Relaxed structures: VTe2

The crystal structure of VTe2 was changed from octahedral (1T) to trigonal prismatic (2H) or pyrite. The composition was held, and the atoms and the lattice relaxed within each structure's symmetry.

VTe2 (P-3m1), spin-polarized, relaxed in r2SCAN+rVV10 (our DFT code):
{"group": "P-3m1", "cell": {"a": 3.706, "c": 6.526}, "sites": [["Te", "2d", "1/3", "2/3", 0.2556], ["V", "1a", 0, 0, 0]]}

VTe2 (P-3m1), spin-polarized, relaxed in LDA (VASP) (doubtful):
{"group": "P-3m1", "cell": {"a": 3.532, "c": 6.351}, "sites": [["Te", "2d", "1/3", "2/3", 0.2648], ["V", "1a", 0, 0, 0]]}

VTe2 (P63/mmc), spin-polarized, relaxed in r2SCAN+rVV10 (our DFT code):
{"group": "P6_3/mmc", "cell": {"a": 3.609, "c": 13.93}, "sites": [["Te", "4f", "1/3", "2/3", 0.6257], ["V", "2c", "1/3", "2/3", 0.25]]}

VTe2 (P63/mmc), spin-polarized, relaxed in rVV10 (our DFT code):
{"group": "P6_3/mmc", "cell": {"a": 3.656, "c": 13.799}, "sites": [["Te", "4f", "1/3", "2/3", 0.6232], ["V", "2c", "1/3", "2/3", 0.25]]}

VTe2 (Pa-3), spin-polarized, relaxed in r2SCAN+rVV10 (our DFT code):
{"group": "Pa-3", "cell": {"a": 6.753}, "sites": [["Te", "8c", 0.1199, 0.6199, 0.8801], ["V", "4a", 0, 0, 0]]}

VTe2 (Pa-3), spin-polarized, relaxed in rVV10 (our DFT code):
{"group": "Pa-3", "cell": {"a": 6.816}, "sites": [["Te", "8c", 0.1226, 0.6226, 0.8774], ["V", "4a", 0, 0, 0]]}

VTe2 (Pa-3), spin-polarized, relaxed in LDA (VASP):
{"group": "Pa-3", "cell": {"a": 6.569}, "sites": [["Te", "8c", 0.127, 0.627, 0.873], ["V", "4a", 0, 0, 0]]}
